Ta2MoWO11 (R3m)

This crystal was derived from V2Mo2O11 (R-3m; itself made from Ta2Mo2O11 by substitution) by replacing V by Ta, then replacing 50% of the Mo by W in an ordered pattern.

Our DFT code relaxed the cell in PBE+D3(BJ), with our DFT code's soft PAW datasets, plane waves to 420 eV, Gaussian smearing of 0.02 eV. That geometry also served for the hybrid HSE06 (our DFT code). A copy was also relaxed with the machine-learned potential MACE-MPA-0+D3(BJ).

Computing times, on virtual CPUs of a shared Intel Xeon (Granite Rapids) server
Method | k-points | One run
PBE+D3(BJ) (our DFT code) | 6×6×6 | 2.4 min on 1 CPU
r2SCAN (VASP) | 6×6×6 | not given
HSE06 (our DFT code) | 3×3×3 | 6.4 min on 1 CPU
MACE-MPA-0+D3(BJ) | n/a | under 1 s on 1 CPU
One run is the wall time to compute the 15-atom cell from scratch, at fixed geometry with those k-points, plus any analysis of its bands, orbitals and charges, which differs between methods.

Spin-orbit coupling is left out of the properties listed below, though the crystal holds W.

Property | Method and value
Band gap (eV) | PBE+D3(BJ) gives 2.76, HSE06 gives 4.10
Formation energy (eV/atom) | PBE+D3(BJ) gives −2.415
Volume per atom (Å³) | PBE+D3(BJ) gives 15.77, MACE-MPA-0+D3(BJ) gives 16.62
Bulk modulus (GPa) | PBE+D3(BJ) gives 50

In PBE+D3(BJ) the gap is direct; the valence edge is mainly O p; the conduction edge is mainly Ta d and Mo d.

At 0 K, PBE+D3(BJ) finds no imaginary vibration at the zone centre, though MACE-MPA-0+D3(BJ) finds almost no stiffness against one strain.

The crystal is trigonal (R3m). Its primitive cell in fractional coordinates:
a, b, c = 5.677, 5.677, 9.087 Å; α, β, γ = 108.2°, 90°, 120°
O 0.7383 0.9911 0.7295
O 0.2528 0.9911 0.7295
O 0.7383 0.4766 0.7295
O 0.7454 0.0079 0.2704
O 0.2625 0.0079 0.2704
O 0.2625 0.5251 0.2704
O 0.1824 0.3647 0.5471
O 0.8185 0.637 0.4555
O 0.5 0 0.9997
O 0.5 0.4997 0.9997
O 0.9997 0.4997 0.9997
Ta 0.3722 0.7445 0.1167
Ta 0.6272 0.2545 0.8817
W 0.1143 0.2285 0.3428
Mo 0.8858 0.7716 0.6574